Relaxed structures: Cu2GaInSe4

Biaxial strain was applied to Cu2GaInSe4 in the (001) plane. Positive strain is tensile. The atoms and the rest of the lattice relaxed, so that the only stress is the imposed one.

Cu2GaInSe4 (I-4), -2.4% biaxial strain in the (001) plane, relaxed in PBEsol:
{"group": "I-4", "cell": {"a": 5.526, "c": 11.7}, "sites": [["Cu", "2a", 0, 0, 0], ["Cu", "2d", 0, 0.5, 0.75], ["Ga", "2c", 0, 0.5, 0.25], ["In", "2b", 0, 0, 0.5], ["Se", "8g", 0.2277, 0.7639, 0.8691]]}

Cu2GaInSe4 (I-4), -1.2% biaxial strain in the (001) plane, relaxed in PBEsol:
{"group": "I-4", "cell": {"a": 5.594, "c": 11.529}, "sites": [["Cu", "2a", 0, 0, 0], ["Cu", "2d", 0, 0.5, 0.75], ["Ga", "2c", 0, 0.5, 0.25], ["In", "2b", 0, 0, 0.5], ["Se", "8g", 0.2283, 0.7639, 0.8692]]}

Cu2GaInSe4 (I-4), +1.2% biaxial strain in the (001) plane, relaxed in PBEsol:
{"group": "I-4", "cell": {"a": 5.73, "c": 11.182}, "sites": [["Cu", "2a", 0, 0, 0], ["Cu", "2d", 0, 0.5, 0.75], ["Ga", "2c", 0, 0.5, 0.25], ["In", "2b", 0, 0, 0.5], ["Se", "8g", 0.2298, 0.7639, 0.8692]]}

Cu2GaInSe4 (I-4), +2.4% biaxial strain in the (001) plane, relaxed in PBEsol:
{"group": "I-4", "cell": {"a": 5.798, "c": 11.007}, "sites": [["Cu", "2a", 0, 0, 0], ["Cu", "2d", 0, 0.5, 0.75], ["Ga", "2c", 0, 0.5, 0.25], ["In", "2b", 0, 0, 0.5], ["Se", "8g", 0.2305, 0.764, 0.8692]]}

Cu2GaInSe4 (I-4), +2.4% biaxial strain in the (001) plane, other dimensions held, relaxed in PBEsol:
{"group": "I-4", "cell": {"a": 5.798, "c": 11.357}, "sites": [["Cu", "2a", 0, 0, 0], ["Cu", "2d", 0, 0.5, 0.75], ["Ga", "2c", 0, 0.5, 0.25], ["In", "2b", 0, 0, 0.5], ["Se", "8g", 0.2306, 0.7638, 0.8693]]}
